Relaxed structures: SbBN2

A uniaxial stress strained SbBN2 along [0001]. Positive strain is tensile. Indices refer to the conventional cell of the ordered crystal (P-3m1). The atoms and the rest of the lattice relaxed, so that the only stress is the imposed one.

SbBN2 (P-3m1), +1.5% uniaxial strain along [0001], relaxed in rev-vdW-DF2 (VASP):
{"group": "P-3m1", "cell": {"a": 2.861, "c": 16.083}, "sites": [["B", "2c", 0, 0, 0.1042], ["N", "2d", "1/3", "2/3", 0.4107], ["N", "2d", "1/3", "2/3", 0.896], ["Sb", "2c", 0, 0, 0.3368]]}

SbBN2 (P-3m1), +3% uniaxial strain along [0001], relaxed in rev-vdW-DF2 (VASP):
{"group": "P-3m1", "cell": {"a": 2.861, "c": 16.321}, "sites": [["B", "2c", 0, 0, 0.1045], ["N", "2d", "1/3", "2/3", 0.4102], ["N", "2d", "1/3", "2/3", 0.8957], ["Sb", "2c", 0, 0, 0.3374]]}

SbBN2 (P-3m1), +4.5% uniaxial strain along [0001], relaxed in rev-vdW-DF2 (VASP):
{"group": "P-3m1", "cell": {"a": 2.86, "c": 16.559}, "sites": [["B", "2c", 0, 0, 0.1056], ["N", "2d", "1/3", "2/3", 0.4094], ["N", "2d", "1/3", "2/3", 0.8945], ["Sb", "2c", 0, 0, 0.3375]]}

SbBN2 (P-3m1), +4.5% uniaxial strain along [0001], other dimensions held, relaxed in rev-vdW-DF2 (VASP):
{"group": "P-3m1", "cell": {"a": 2.861, "c": 16.559}, "sites": [["B", "2c", 0, 0, 0.1055], ["N", "2d", "1/3", "2/3", 0.4091], ["N", "2d", "1/3", "2/3", 0.8946], ["Sb", "2c", 0, 0, 0.3373]]}
